Relaxed structures: LaScGe2O7

In LaScGe2O7, every La atom was replaced by Y, In or Lu. Each began in the structure of LaScGe2O7, and the atoms and the lattice relaxed within its symmetry.

InScGe2O7 (C2), relaxed in HSE06:
{"group": "C2", "cell": {"a": 6.633, "b": 8.772, "c": 4.932, "beta": 102.88}, "sites": [["Ge", "4c", 0.2329, 0.2839, 0.4044], ["In", "2a", 0, 0.9794, 0], ["O", "2b", 0, 0.2578, 0.5], ["O", "4c", 0.0899, 0.7855, 0.273], ["O", "4c", 0.227, 0.4502, 0.2083], ["O", "4c", 0.246, 0.1207, 0.2024], ["Sc", "2a", 0, 0.5972, 0]]}

LuScGe2O7 (C2), relaxed in HSE06:
{"group": "C2", "cell": {"a": 6.722, "b": 8.839, "c": 4.909, "beta": 102.11}, "sites": [["Ge", "4c", 0.2299, 0.2833, 0.4081], ["Lu", "2a", 0, 0.9843, 0], ["O", "2b", 0, 0.2364, 0.5], ["O", "4c", 0.0974, 0.7891, 0.2722], ["O", "4c", 0.2195, 0.4493, 0.2129], ["O", "4c", 0.2453, 0.6257, 0.7982], ["Sc", "2a", 0, 0.5997, 0]]}

LuScGe2O7 (C2), held on the lattice of LaScGe2O7, relaxed in HSE06:
{"group": "C2", "cell": {"a": 7.055, "b": 8.958, "c": 4.865, "beta": 100.45}, "sites": [["Ge", "4c", 0.2261, 0.2829, 0.4119], ["Lu", "2a", 0, 0.9842, 0], ["O", "2b", 0, 0.239, 0.5], ["O", "4c", 0.1045, 0.7884, 0.2717], ["O", "4c", 0.2192, 0.4476, 0.2135], ["O", "4c", 0.2465, 0.6273, 0.8], ["Sc", "2a", 0, 0.5995, 0]]}

LuScGe2O7 (C2), held on the lattice of LaScGe2O7, relaxed in PBEsol:
{"group": "C2", "cell": {"a": 7.051, "b": 8.89, "c": 4.853, "beta": 100.06}, "sites": [["Ge", "4c", 0.2281, 0.2833, 0.4138], ["Lu", "2a", 0, 0.9866, 0], ["O", "2b", 0, 0.2334, 0.5], ["O", "4c", 0.1015, 0.7897, 0.2688], ["O", "4c", 0.2202, 0.4499, 0.2126], ["O", "4c", 0.245, 0.6251, 0.7996], ["Sc", "2a", 0, 0.5988, 0]]}

LuScGe2O7 (C2), held on the lattice of LaScGe2O7, relaxed in r2SCAN:
{"group": "C2", "cell": {"a": 7.082, "b": 8.911, "c": 4.857, "beta": 100.08}, "sites": [["Ge", "4c", 0.2267, 0.2829, 0.4143], ["Lu", "2a", 0, 0.9859, 0], ["O", "2b", 0, 0.2366, 0.5], ["O", "4c", 0.1045, 0.7894, 0.2701], ["O", "4c", 0.2201, 0.4484, 0.2143], ["O", "4c", 0.2457, 0.6262, 0.7982], ["Sc", "2a", 0, 0.5988, 0]]}
